Relaxed structures: MnRhNiGa

Films of MnRhNiGa with (110) faces were cut to different thicknesses. Each has the bulk's composition, and bare surfaces. The in-plane lattice was held at the bulk's, and all atoms relaxed.

The (110) surface of MnRhNiGa (F-43m), 4.2 Å film, spin-polarized, relaxed in r2SCAN:
8
Lattice="5.9221 0 0 0 4.1875 0 0 0 15.0751" pbc="T T F"
Mn 2.995 2.094 6.273
Ga 5.881 2.094 6.44
Rh 1.377 0 6.627
Ni 4.553 0 6.719
Ni 1.592 2.094 8.357
Rh 4.338 2.094 8.448
Ga 2.92 0 8.635
Mn 0.034 0 8.802

The (110) surface of MnRhNiGa (F-43m), 4.2 Å film, spin-polarized, relaxed in PBEsol:
8
Lattice="5.8693 0 0 0 4.1502 0 0 0 15.0751" pbc="T T F"
Mn 2.972 2.075 6.37
Ga 5.828 2.075 6.412
Rh 1.399 0 6.61
Ni 4.475 0 6.706
Ni 1.54 2.075 8.369
Rh 4.333 2.075 8.465
Mn 0.038 0 8.705
Ga 2.893 0 8.663

The (110) surface of MnRhNiGa (F-43m), 6.2 Å film, spin-polarized, relaxed in r2SCAN:
12
Lattice="5.9221 0 0 0 4.1875 0 0 0 17.1502" pbc="T T F"
Mn 2.985 2.094 6.367
Ga 5.901 2.094 6.438
Rh 1.429 0 6.559
Ni 4.502 0 6.648
Mn 0.023 0 8.575
Ga 2.934 0 8.575
Ni 1.498 2.094 8.575
Rh 4.405 2.094 8.575
Ni 4.502 0 10.503
Rh 1.429 0 10.591
Ga 5.901 2.094 10.712
Mn 2.985 2.094 10.783

The (110) surface of MnRhNiGa (F-43m), 6.2 Å film, spin-polarized, relaxed in PBEsol:
12
Lattice="5.8693 0 0 0 4.1502 0 0 0 17.1502" pbc="T T F"
Mn 2.95 2.075 6.431
Ga 5.841 2.075 6.415
Rh 1.419 0 6.573
Ni 4.456 0 6.671
Mn 0.036 0 8.575
Ga 2.911 0 8.575
Ni 1.473 2.075 8.575
Rh 4.397 2.075 8.575
Ni 4.456 0 10.479
Rh 1.419 0 10.578
Mn 2.95 2.075 10.719
Ga 5.841 2.075 10.735

The (110) surface of MnRhNiGa (F-43m), 8.3 Å film, spin-polarized, relaxed in r2SCAN:
16
Lattice="5.9221 0 0 0 4.1875 0 0 0 19.2253" pbc="T T F"
Mn 2.986 2.094 6.347
Ga 5.909 2.094 6.393
Rh 1.419 0 6.575
Ni 4.513 0 6.645
Ni 1.482 2.094 8.544
Rh 4.43 2.094 8.533
Mn 0.006 0 8.616
Ga 2.943 0 8.574
Mn 2.967 2.094 10.61
Rh 1.469 0 10.692
Ni 4.443 0 10.681
Ga 5.904 2.094 10.652
Ni 1.552 2.094 12.581
Rh 4.38 2.094 12.651
Ga 2.948 0 12.832
Mn 0.025 0 12.878

The (110) surface of MnRhNiGa (F-43m), 8.3 Å film, spin-polarized, relaxed in PBEsol:
16
Lattice="5.8693 0 0 0 4.1502 0 0 0 19.2253" pbc="T T F"
Mn 2.95 2.075 6.417
Ga 5.841 2.075 6.377
Rh 1.407 0 6.593
Ni 4.458 0 6.677
Mn 0.022 0 8.603
Ga 2.921 0 8.586
Ni 1.471 2.075 8.566
Rh 4.407 2.075 8.553
Mn 2.956 2.075 10.622
Ga 5.855 2.075 10.639
Rh 1.473 0 10.672
Ni 4.406 0 10.66
Ni 1.524 2.075 12.548
Rh 4.341 2.075 12.633
Mn 0.016 0 12.808
Ga 2.907 0 12.849
